Relaxed structures: NiAuSn6

In NiAuSn6, one Sn atom in 24 (site 3 of 4) was replaced by As or Pb. All runs used one cell of 32 atoms, in which the atoms and the lattice relaxed.

As substituting for Sn (site 3 of 4) in NiAuSn6 (C2/m), 1 in 24, relaxed in r2SCAN:
32
Lattice="0.0156 9.3453 -0.0294 -6.5957 -0.0332 6.6782 6.6287 -0.0103 6.5425" pbc="T T T"
Au 0.033 2.271 3.314
Sn 1.363 4.638 3.308
Au 0.085 7.043 3.308
Sn -1.419 9.327 3.273
Sn 2.345 1.245 4.425
As 2.402 7.829 4.376
Sn -4.216 3.178 4.483
Sn -4.207 6.139 4.451
Sn 3.368 4.627 5.546
Sn 5.493 1.538 5.586
Sn -1.101 3.179 5.65
Sn -1.118 6.187 5.647
Sn 5.497 7.866 5.577
Sn -3.15 9.313 5.662
Ni 3.271 7.038 6.423
Ni 3.297 2.282 6.541
Ni -3.248 2.323 6.647
Ni -3.284 6.979 6.668
Sn 1.165 3.175 7.538
Sn 1.151 6.196 7.534
Sn 3.162 -0.018 7.589
Sn -5.437 1.534 7.599
Sn -5.468 7.819 7.568
Sn -3.391 4.648 7.675
Sn 4.358 6.185 8.604
Sn 4.341 3.171 8.669
Sn -2.27 1.414 8.769
Sn -2.409 7.792 8.908
Au 0.054 2.318 9.903
Sn -1.371 4.641 9.916
Au 0.028 6.983 9.915
Sn 1.455 -0.03 9.992

As substituting for Sn (site 3 of 4) in NiAuSn6 (C2/m), 1 in 24, relaxed in PBEsol:
32
Lattice="0.0145 9.2726 -0.0322 -6.5649 -0.0344 6.6275 6.6028 -0.0131 6.4979" pbc="T T T"
Sn -1.44 -0.014 3.246
Au 0.037 2.257 3.291
Sn 1.373 4.607 3.312
Au 0.089 6.996 3.291
Sn 2.335 1.239 4.383
Sn -4.192 3.138 4.436
Sn -4.193 6.097 4.409
As 2.379 7.745 4.351
Sn 5.471 1.526 5.547
Sn 3.396 4.587 5.514
Sn 5.463 7.796 5.536
Sn -1.09 3.156 5.607
Sn -1.115 6.146 5.603
Sn -3.102 9.239 5.632
Ni 3.251 6.972 6.378
Ni 3.284 2.263 6.491
Ni -3.228 2.304 6.594
Ni -3.273 6.926 6.615
Sn -5.409 1.53 7.541
Sn 1.166 3.141 7.492
Sn 1.15 6.138 7.488
Sn -5.447 7.764 7.514
Sn 3.134 9.249 7.486
Sn -3.404 4.61 7.594
Sn 4.349 6.146 8.548
Sn 4.332 3.139 8.609
Sn -2.255 1.411 8.712
Sn -2.4 7.723 8.846
Au 0.061 2.291 9.834
Sn -1.37 4.596 9.798
Au 0.026 6.924 9.841
Sn 1.477 9.233 9.92

Pb substituting for Sn (site 3 of 4) in NiAuSn6 (C2/m), 1 in 24, relaxed in r2SCAN:
32
Lattice="-0.0031 9.3059 0.0204 -6.5886 0.0175 6.6879 6.7599 0.013 6.6852" pbc="T T T"
Au 0.026 2.333 3.348
Au -0.013 6.944 3.314
Sn -1.388 9.299 3.313
Sn 1.473 4.662 3.38
Sn 2.432 1.67 4.51
Sn -4.272 3.159 4.534
Sn -4.281 6.161 4.541
Pb 2.428 7.881 4.489
Sn 3.516 4.68 5.68
Sn -1.048 6.172 5.74
Sn -3.181 9.317 5.672
Sn 5.622 1.528 5.764
Sn -1.056 3.125 5.759
Sn 5.633 7.786 5.767
Ni -3.258 2.329 6.699
Ni 3.427 2.354 6.71
Ni -3.242 6.984 6.687
Ni 3.438 6.991 6.731
Sn -5.449 1.516 7.648
Sn 1.224 6.189 7.64
Sn -5.435 7.78 7.647
Sn 3.356 0.016 7.721
Sn 1.221 3.143 7.659
Sn -3.317 4.659 7.717
Sn -2.177 7.84 8.793
Sn -2.254 1.522 8.882
Sn 4.409 3.163 8.89
Sn 4.366 6.145 8.902
Sn -1.294 4.672 9.999
Au 0.125 6.997 10.041
Au 0.12 2.343 10.052
Sn 1.54 9.326 10.089

Pb substituting for Sn (site 3 of 4) in NiAuSn6 (C2/m), 1 in 24, relaxed in PBEsol:
32
Lattice="-0.0125 9.245 0.0296 -6.5438 0.0307 6.6434 6.7171 0.0127 6.6439" pbc="T T T"
Au 0.029 2.322 3.33
Au -0.018 6.906 3.297
Sn -1.403 9.242 3.266
Sn 1.474 4.642 3.399
Sn 2.417 1.658 4.484
Sn -4.246 3.136 4.505
Sn -4.264 6.128 4.514
Pb 2.399 7.829 4.459
Sn 5.588 1.526 5.728
Sn -1.048 3.11 5.717
Sn 3.519 4.66 5.675
Sn -1.05 6.136 5.699
Sn 5.587 7.743 5.729
Sn -3.133 9.265 5.664
Ni -3.229 6.944 6.646
Ni -3.233 2.32 6.661
Ni 3.406 2.346 6.671
Ni 3.404 6.956 6.693
Sn 3.297 0.024 7.649
Sn -5.41 1.517 7.612
Sn 1.214 3.132 7.616
Sn 1.205 6.16 7.605
Sn -5.405 7.741 7.606
Sn -3.335 4.634 7.651
Sn -2.163 7.782 8.744
Sn -2.233 1.52 8.83
Sn 4.383 3.136 8.843
Sn 4.336 6.115 8.851
Sn -1.309 4.651 9.911
Sn 1.552 0.031 10.039
Au 0.119 2.339 9.988
Au 0.121 6.96 9.988
